Crystal record: TaW2MoSe8 (Pmm2)

The starting structure is that of WSe2 (P6_3/mmc), with 1/4 of the W replaced by Mo and 1/4 of the W replaced by Ta in one ordered arrangement.

Method
We optimised the atoms and lattice with plane-wave PBE+D3(BJ) in VASP, keeping the symmetry.

Computing times, on virtual CPUs of a shared server
Method | k-points | One run
PBE+D3(BJ) (VASP) | 9×3×5 | 5.6 min on 1 CPU
One run is the wall time to compute the 12-atom cell from scratch, at fixed geometry with those k-points, plus any analysis of its bands, orbitals and charges, which differs between methods.

The density of states is a broadened average over interpolated bands, and can be 20% or more from the value at the Fermi level itself. The k-mesh alone can make changes of about 3% in the density of states, so its trend here is hardly resolved.

Structure
data_TaW2MoSe8
_symmetry_space_group_name_H-M 'Pmm2'
_symmetry_Int_Tables_number 25
_cell_length_a 3.318
_cell_length_b 12.656
_cell_length_c 5.752
_cell_angle_alpha 90
_cell_angle_beta 90
_cell_angle_gamma 90
loop_
_atom_site_label
_atom_site_fract_x
_atom_site_fract_y
_atom_site_fract_z
Se1 0.5 0.3682 0.3306
Se2 0 0.1317 0.1667
Se3 0 0.3643 0.8361
Se4 0.5 0.1314 0.6663
Mo1 0.5 0 0.3322
Ta1 0.5 0.5 0.6724
W1 0 0.5 0.1616
W2 0 0 0.8344

Properties
Property | PBE+D3(BJ)
Formation energy (eV/atom) | −0.641
Volume per atom (Å³) | 20.13
Density of states within 0.4 eV of E_F (states/eV per atom) | 0.26

It has no band gap in PBE+D3(BJ), and the states at the Fermi level are mainly W d, Ta d and Se p.